Relaxed structures: Pt2Cu4Al9

One point defect at a time was put into Pt2Cu4Al9: Al vacancy (site 4 of 5); Al vacancy (site 5 of 5). The perfect cell has 30 atoms. Its lattice was held, and the atoms relaxed.

Pt2Cu4Al9 (R3), relaxed in r2SCAN+D3(BJ):
{"group": "R3", "cell": {"a": 7.189, "c": 14.948}, "sites": [["Al", "3a", 0, 0, 0.1208], ["Al", "3a", 0, 0, 0.4489], ["Al", "3a", 0, 0, 0.7849], ["Al", "9b", 0.0005, 0.3293, 0.3313], ["Al", "9b", 0.0006, 0.6684, 0.2152], ["Cu", "3a", 0, 0, 0.2821], ["Cu", "9b", 0.0032, 0.6676, 0.0527], ["Pt", "3a", 0, 0, 0.6159], ["Pt", "3a", 0, 0, 0.9497]]}

A neutral Al vacancy (site 4 of 5) in Pt2Cu4Al9 (R3), 30-atom cell, relaxed in r2SCAN:
29
Lattice="-7.2313 0 0 -3.6157 -6.2625 0 -3.6157 -2.0875 10.0119" pbc="T T T"
Al -8.491 -6.266 0.052
Al -4.791 -4.22 0.052
Al -8.412 -2.039 0.052
Cu -6.104 -6.299 0.746
Cu -9.634 -4.09 0.746
Cu -5.956 -2.137 0.746
Al -7.231 -4.175 1.789
Al -3.616 -2.087 1.774
Al -5.891 -6.266 3.179
Al -9.712 -4.29 3.179
Al -6.09 -1.969 3.179
Cu -10.847 -6.262 4.309
Pt -7.231 -4.175 4.263
Pt -3.616 -2.087 4.276
Al -8.463 -6.264 4.887
Al -4.807 -4.197 4.887
Al -8.425 -2.064 4.887
Cu -6.012 -6.257 5.79
Cu -9.644 -4.19 5.79
Cu -6.038 -2.078 5.79
Al -10.847 -6.262 6.759
Al -7.231 -4.175 6.831
Al -3.616 -2.087 6.815
Al -6.027 -6.26 8.252
Al -9.639 -4.176 8.252
Al -6.028 -2.09 8.252
Pt -10.847 -6.262 9.248
Cu -7.231 -4.175 9.283
Pt -3.616 -2.087 9.276

A neutral Al vacancy (site 4 of 5) in Pt2Cu4Al9 (R3), 30-atom cell, relaxed in PBEsol:
29
Lattice="-7.2197 0 0 -3.6099 -6.2525 0 -3.6099 -2.0842 10.0003" pbc="T T T"
Al -8.479 -6.256 0.071
Al -4.782 -4.215 0.071
Al -8.398 -2.034 0.071
Cu -6.093 -6.287 0.735
Cu -9.618 -4.085 0.735
Cu -5.949 -2.133 0.735
Al -7.22 -4.168 1.793
Al -3.61 -2.084 1.776
Al -5.866 -6.255 3.162
Al -9.704 -4.298 3.162
Al -6.09 -1.952 3.162
Cu -10.83 -6.252 4.307
Pt -7.22 -4.168 4.267
Pt -3.61 -2.084 4.274
Al -8.447 -6.254 4.888
Al -4.8 -4.188 4.888
Al -8.413 -2.063 4.888
Cu -6.004 -6.247 5.771
Cu -9.628 -4.182 5.771
Cu -6.027 -2.076 5.771
Al -10.83 -6.252 6.752
Al -7.22 -4.168 6.827
Al -3.61 -2.084 6.807
Al -6.017 -6.249 8.236
Al -9.623 -4.169 8.236
Al -6.019 -2.086 8.236
Pt -10.83 -6.252 9.246
Cu -7.22 -4.168 9.281
Pt -3.61 -2.084 9.272

A neutral Al vacancy (site 4 of 5) in Pt2Cu4Al9 (R3), 30-atom cell, relaxed in r2SCAN+D3(BJ):
29
Lattice="-7.1888 0 0 -3.5944 -6.2257 0 -3.5944 -2.0752 9.9651" pbc="T T T"
Al -8.437 -6.231 0.062
Al -4.763 -4.191 0.062
Al -8.366 -2.029 0.062
Cu -6.062 -6.259 0.741
Cu -9.578 -4.072 0.741
Cu -5.926 -2.12 0.741
Al -7.189 -4.15 1.779
Al -3.594 -2.075 1.763
Al -5.848 -6.229 3.158
Al -9.659 -4.272 3.158
Al -6.059 -1.95 3.158
Pt -7.189 -4.15 4.239
Cu -10.783 -6.226 4.286
Pt -3.594 -2.075 4.25
Al -8.414 -6.227 4.873
Al -4.778 -4.173 4.873
Al -8.375 -2.051 4.873
Cu -5.979 -6.22 5.761
Cu -9.586 -4.163 5.761
Cu -6.001 -2.068 5.761
Al -10.783 -6.226 6.724
Al -7.189 -4.15 6.798
Al -3.594 -2.075 6.783
Al -5.994 -6.221 8.211
Al -9.58 -4.15 8.211
Al -5.993 -2.08 8.211
Pt -10.783 -6.226 9.2
Cu -7.189 -4.15 9.237
Pt -3.594 -2.075 9.239

A neutral Al vacancy (site 5 of 5) in Pt2Cu4Al9 (R3), 30-atom cell, relaxed in r2SCAN:
29
Lattice="-7.2313 0 0 -3.6157 -6.2625 0 -3.6157 -2.0875 10.0119" pbc="T T T"
Cu -6.025 -6.3 0.781
Cu -9.675 -4.158 0.781
Cu -5.995 -2.068 0.781
Al -3.616 -2.087 1.742
Al -10.847 -6.262 1.844
Al -7.231 -4.175 1.807
Al -6.004 -6.272 3.246
Al -9.661 -4.19 3.246
Al -6.029 -2.064 3.246
Pt -3.616 -2.087 4.24
Cu -10.847 -6.262 4.342
Pt -7.231 -4.175 4.257
Al -8.504 -6.266 5.026
Al -4.784 -4.232 5.026
Al -8.406 -2.027 5.026
Cu -6.067 -6.258 5.755
Cu -9.617 -4.142 5.755
Cu -6.009 -2.125 5.755
Al -7.231 -4.175 6.84
Al -3.616 -2.087 6.8
Al -5.856 -6.277 8.172
Al -9.74 -4.315 8.172
Al -6.099 -1.932 8.172
Cu -7.231 -4.175 9.264
Pt -3.616 -2.087 9.274
Pt -10.847 -6.262 9.38
Al -8.408 -6.236 9.906
Al -4.858 -4.164 9.906
Al -8.428 -2.125 9.906

A neutral Al vacancy (site 5 of 5) in Pt2Cu4Al9 (R3), 30-atom cell, relaxed in PBEsol:
29
Lattice="-7.2197 0 0 -3.6099 -6.2525 0 -3.6099 -2.0842 10.0003" pbc="T T T"
Cu -6.015 -6.285 0.768
Cu -9.655 -4.154 0.768
Cu -5.989 -2.066 0.768
Al -3.61 -2.084 1.741
Al -10.83 -6.252 1.846
Al -7.22 -4.168 1.811
Al -5.997 -6.261 3.236
Al -9.644 -4.181 3.236
Al -6.018 -2.063 3.236
Pt -3.61 -2.084 4.243
Cu -10.83 -6.252 4.344
Pt -7.22 -4.168 4.265
Al -8.496 -6.257 5.04
Al -4.773 -4.229 5.04
Al -8.39 -2.019 5.04
Cu -6.06 -6.248 5.737
Cu -9.601 -4.133 5.737
Cu -5.999 -2.124 5.737
Al -7.22 -4.168 6.84
Al -3.61 -2.084 6.795
Al -5.831 -6.272 8.147
Al -9.736 -4.319 8.147
Al -6.093 -1.914 8.147
Cu -7.22 -4.168 9.26
Pt -3.61 -2.084 9.269
Pt -10.83 -6.252 9.373
Al -8.391 -6.225 9.9
Al -4.853 -4.155 9.9
Al -8.415 -2.125 9.9

A neutral Al vacancy (site 5 of 5) in Pt2Cu4Al9 (R3), 30-atom cell, relaxed in r2SCAN+D3(BJ):
29
Lattice="-7.1888 0 0 -3.5944 -6.2257 0 -3.5944 -2.0752 9.9651" pbc="T T T"
Cu -5.988 -6.259 0.776
Cu -9.616 -4.136 0.776
Cu -5.963 -2.056 0.776
Al -3.594 -2.075 1.73
Al -10.783 -6.226 1.836
Al -7.189 -4.15 1.795
Al -5.966 -6.234 3.228
Al -9.605 -4.168 3.228
Al -5.996 -2.05 3.228
Pt -7.189 -4.15 4.235
Pt -3.594 -2.075 4.216
Cu -10.783 -6.226 4.325
Al -8.456 -6.23 5.016
Al -4.754 -4.208 5.016
Al -8.356 -2.013 5.016
Cu -6.03 -6.221 5.727
Cu -9.562 -4.119 5.727
Cu -5.975 -2.111 5.727
Al -7.189 -4.15 6.807
Al -3.594 -2.075 6.766
Al -5.822 -6.239 8.129
Al -9.681 -4.29 8.129
Al -6.063 -1.923 8.129
Cu -7.189 -4.15 9.217
Pt -3.594 -2.075 9.228
Pt -10.783 -6.226 9.327
Al -8.358 -6.197 9.866
Al -4.832 -4.14 9.866
Al -8.377 -2.115 9.866
